Computed properties of HfTiN2O (I4mm)

This crystal was modelled from HfZrN2O (Cm) by replacing Zr by Ti.

The geometry is from r2SCAN (VASP, 520 eV cutoff) under symmetry constraints. Single-point runs followed with the hybrid HSE06 (VASP).

Computing times, on virtual CPUs of a shared Intel Xeon server
Method | k-points | One run
r2SCAN (VASP) | 9×9×9 | 2.8 min on 1 CPU
LAK (VASP) | 9×9×9 | 5 min on 1 CPU
MS0 (VASP) | 9×9×9 | 3.4 min on 1 CPU
DD-PBE0 (VASP) | 5×5×5 | 4.5 min on 8 CPUs
HSE06 (VASP) | 5×5×5 | 4.1 min on 12 CPUs
One run is the wall time to compute the 5-atom cell from scratch, at fixed geometry with those k-points, plus any analysis of its bands, orbitals and charges, which differs between methods. One run of DD-PBE0 (VASP) leaves out the run for its permittivity.

A mobility here is the drift mobility that phonons alone allow, with no impurities, defects or alloy disorder; a Hall mobility can be 0.6 to 2 times that. It is from the Boltzmann equation at the r2SCAN geometry, with bands fitted to a separate HSE06 run and spin–orbit coupling added. The phonons and couplings are PBEsol's, as the program for them takes no meta-GGA. The phonons are adjusted to match the speeds of sound and zone-centre vibrations of r2SCAN (VASP), and PBEsol's permittivity is lowered by a rule tuned to measured ones. In tests with r2SCAN the mobility was 0.7 to 1.2 times the highest measured one for the purest crystals (Si, Ge, GaAs and InP). Across 33 crystals this ratio was typically 1.3, as it was with PBEsol, and between 0.8 and 5 in four cases out of five. A change of under about 10% can be numerical.

The crystal is tetragonal (I4mm). Its primitive cell in POSCAR format:
HfTiN2O
1.0
2.7425 -2.7441 -0.0933
2.7425 2.7441 -0.0933
-2.5659 0 5.2866
N O Ti Hf
2 1 1 1
Direct
0.5728 0.0728 0.1544
0.0728 0.5728 0.1544
0.8082 0.8082 0.6252
0.6359 0.6359 0.2807
0.9966 0.9966 0.0021

Method | Band gap (eV) | Formation energy (eV/atom) | Volume per atom (Å³) | Electron mobility at 300 K (mean over directions), in cm²/(V s)
r2SCAN | 1.40 | −2.353 | 15.65 | 149
HSE06 | 2.14 | n/a | n/a | n/a

In r2SCAN the gap is indirect; the valence edge is mainly N p; the conduction edge is mainly Ti d and Hf d.

At 0 K, r2SCAN finds no imaginary vibration at the zone centre.